Relaxed structures: HfZrS2Se2

One point defect at a time was put into HfZrS2Se2: S vacancy; S-on-Se antisite. The perfect cell has 24 atoms. Its lattice was held, and the atoms relaxed.

HfZrS2Se2 (P-3m1), relaxed in r2SCAN+D3(BJ) (VASP):
{"group": "P-3m1", "cell": {"a": 3.707, "c": 12.03}, "sites": [["Hf", "1a", 0, 0, 0], ["S", "2d", "1/3", "2/3", 0.3816], ["Se", "2d", "1/3", "2/3", 0.8696], ["Zr", "1b", 0, 0, 0.5]]}

A neutral S vacancy in HfZrS2Se2 (P-3m1), 24-atom cell, spin-polarized, relaxed in r2SCAN+D3(BJ) (VASP):
{"group": "P3m1", "cell": {"a": 7.415, "c": 12.03}, "sites": [["Hf", "1c", "2/3", "1/3", 0.0022], ["Hf", "3d", 0.1667, 0.3334, 0.9998], ["S", "1b", "1/3", "2/3", 0.624], ["S", "3d", 0.0041, 0.502, 0.3799], ["S", "3d", 0.3322, 0.1661, 0.6153], ["Se", "1a", 0, 0, 0.8694], ["Se", "1b", "1/3", "2/3", 0.13], ["Se", "3d", 0.3318, 0.1659, 0.1314], ["Se", "3d", 0.5008, 0.0015, 0.8702], ["Zr", "1c", "2/3", "1/3", 0.4958], ["Zr", "3d", 0.1721, 0.3442, 0.5038]]}

A neutral S vacancy in HfZrS2Se2 (P-3m1), 24-atom cell, spin-polarized, relaxed in PBE+D3(BJ) (VASP):
{"group": "P3m1", "cell": {"a": 7.349, "c": 11.787}, "sites": [["Hf", "1c", "2/3", "1/3", 0.0028], ["Hf", "3d", 0.1667, 0.3334, 0.9995], ["S", "1b", "1/3", "2/3", 0.6275], ["S", "3d", 0.0034, 0.5017, 0.3757], ["S", "3d", 0.3308, 0.1654, 0.619], ["Se", "1a", 0, 0, 0.8636], ["Se", "1b", "1/3", "2/3", 0.135], ["Se", "3d", 0.331, 0.1655, 0.1368], ["Se", "3d", 0.5011, 0.0021, 0.8647], ["Zr", "1c", "2/3", "1/3", 0.4974], ["Zr", "3d", 0.1727, 0.3453, 0.5029]]}

A neutral S-on-Se antisite in HfZrS2Se2 (P-3m1), 24-atom cell, relaxed in r2SCAN+D3(BJ) (VASP):
{"group": "P3m1", "cell": {"a": 7.415, "c": 12.03}, "sites": [["Hf", "1b", "1/3", "2/3", 0.0011], ["Hf", "3d", 0.3308, 0.1654, 0.0021], ["S", "1a", 0, 0, 0.1167], ["S", "1a", 0, 0, 0.6184], ["S", "1c", "2/3", "1/3", 0.3816], ["S", "3d", 0.0003, 0.5001, 0.6181], ["S", "3d", 0.1664, 0.3328, 0.3812], ["Se", "1c", "2/3", "1/3", 0.8718], ["Se", "3d", 0.1671, 0.3342, 0.8705], ["Se", "3d", 0.5001, 0.0001, 0.1319], ["Zr", "1b", "1/3", "2/3", 0.4995], ["Zr", "3d", 0.3332, 0.1666, 0.4998]]}
